Relaxed structures: Ge3Si3N8

One point defect at a time was put into Ge3Si3N8: N vacancy (site 2 of 4); Ge-on-Si antisite (6-fold site); H interstitial. The perfect cell has 28 atoms. Its lattice was held, and the atoms relaxed.

A neutral N vacancy (site 2 of 4) in Ge3Si3N8 (Imm2), 28-atom cell, relaxed in PBE (VASP):
27
Lattice="-5.6791 0 0 0 -5.7034 0 0 0 8.0516" pbc="T T T"
Ge 0 -5.677 0.038
Ge -2.84 -4.266 0.88
N -4.269 -2.812 0.923
N -1.41 -2.812 0.923
Ge -2.84 -1.436 1.038
N -4.178 -5.701 1.119
N -1.501 -5.701 1.119
Si 0 -2.846 2.007
N -2.84 -4.409 2.944
Si -4.247 -5.683 3.007
Si -1.432 -5.683 3.007
N 0 -4.367 3.022
N -2.84 -1.285 2.986
N 0 -1.344 3.013
Ge -2.84 -2.874 4.059
N -4.297 -0.046 4.903
N -1.382 -0.046 4.903
Ge 0 -1.453 4.988
Ge 0 -4.316 5.058
N -4.32 -2.902 5.213
N -1.359 -2.902 5.213
Si -2.84 -0.042 5.999
N 0 -4.117 7.036
N 0 -1.518 6.996
Si -4.314 -2.757 7.1
Si -1.365 -2.757 7.1
N -2.84 -1.614 7.061

A neutral Ge-on-Si antisite (6-fold site) in Ge3Si3N8 (Imm2), 28-atom cell, relaxed in PBE (VASP):
28
Lattice="-5.6791 0 0 0 -5.7034 0 0 0 8.0516" pbc="T T T"
Ge -0.015 0 0.029
N -1.441 -2.852 0.921
Ge -2.828 -4.283 1.02
N -4.21 -2.852 0.994
Ge -2.828 -1.421 1.02
N -4.182 0 1.133
N -1.497 0 1.153
Si -0.002 -2.852 2.01
N -2.836 -4.429 2.985
N -0.006 -4.377 3.02
N -2.836 -1.274 2.985
N -0.006 -1.326 3.02
Si -4.255 0 3.019
Si -1.424 0 3.02
Ge -2.837 -2.852 4.024
N -4.284 0 4.944
N -1.392 0 4.921
Ge -0.012 -4.283 5.018
Ge -0.012 -1.421 5.018
N -4.361 -2.852 5.084
N -1.351 -2.852 5.156
Si -2.822 0 6.007
N -0.053 -4.167 6.997
Ge -4.259 -2.852 7.044
Si -1.417 -2.852 7.042
N -0.053 -1.537 6.997
N -2.786 -4.22 7.057
N -2.786 -1.484 7.057

A neutral H interstitial in Ge3Si3N8 (Imm2), 28-atom cell, relaxed in PBE (VASP):
29
Lattice="-5.6791 0 0 0 -5.7034 0 0 0 8.0516" pbc="T T T"
Ge -0.013 -0.007 0.03
H -4.717 -1.812 0.89
Ge -2.818 -4.337 1.041
N -1.478 -2.893 0.96
N -4.393 -2.82 0.976
Ge -2.726 -1.428 1.045
N -4.222 -0.035 1.17
N -1.475 -0.014 1.178
Si -0.113 -2.937 2.109
N -2.882 -4.463 3.026
N -2.869 -1.314 3.012
N -0.052 -4.438 3.082
N -0.052 -1.385 3.069
Si -4.288 -0.049 3.056
Si -1.463 -0.039 3.093
Ge -2.872 -2.894 4.086
N -4.321 -0.044 4.973
N -1.441 -0.04 4.989
Ge -0.039 -4.323 5.073
Ge -0.038 -1.465 5.069
N -4.365 -2.893 5.184
N -1.384 -2.892 5.197
Si -2.886 -0.036 6.036
N -0.032 -4.15 7.036
Si -4.286 -2.905 7.027
N -0.036 -1.602 7.04
N -2.882 -4.215 7.079
Si -1.448 -2.886 7.058
N -2.879 -1.57 7.1
